Li2BaSnO4 (C2/m)

Li2BaSnO4 was modelled from Li2PbGeO4 (C2/m; itself made from LiGaO2 by substitution) by replacing Ge by Sn, then replacing Pb by Ba.

Method
We optimised the atoms and lattice with plane-wave PBEsol, keeping the symmetry. We then ran the hybrid HSE06 and r2SCAN on the result. For comparison we relaxed it with the machine-learned potential SevenNet-0.

Computing times, on virtual CPUs of a shared Intel Xeon (Granite Rapids) server
Method | k-points | One run
PBEsol | 9×9×5 | 26 s on 1 CPU
r2SCAN | 9×9×5 | 3.7 min on 1 CPU
HSE06 | 5×5×3 | 3.6 min on 1 CPU
SevenNet-0 | n/a | under 1 s on 1 CPU
One run is the wall time to compute the 8-atom cell from scratch, at fixed geometry with those k-points, plus any analysis of its bands, orbitals and charges, which differs between methods.

An atom moved by 1.2 Å as the cell relaxed, so its bonds may not be those that it was built with. The cell's proportions changed by 56% as it relaxed. A machine-learned potential finds that this structure, once disturbed, distorts and gains at least 62 meV per atom.

Structure
Monoclinic, C2/m (No. 12), with a = 10.268 Å, b = 3.225 Å, c = 6.555 Å, β = 95.7°
Li 4i (0.2803, 0, 0.334)
O 4i (0.1209, 0, 0.768), 4i (0.3850, 0, 0.607)
Sn 2c (0, 0, 1/2)
Ba 2b (0, 1/2, 0)

Ba has 6 O at 2.61 to 2.73 Å; Li has 5 O at 1.99 to 2.40 Å; Sn has 6 O at 2.05 to 2.16 Å.

Properties
Property | Method and value
Band gap (eV) | PBEsol gives 2.13, HSE06 gives 3.69, r2SCAN gives 2.71
Formation energy (eV/atom) | PBEsol gives −2.014, SevenNet-0 gives −1.978
Volume per atom (Å³) | PBEsol gives 13.50, SevenNet-0 gives 14.28
Harmonic-mean electron mass (m_e) | PBEsol gives 0.365
Highest TO phonon at Γ (cm⁻¹) | PBEsol gives 561, SevenNet-0 gives 532

In PBEsol the gap is indirect; the valence edge is mainly O p.

Stability
At 0 K, PBEsol finds it unstable against strain.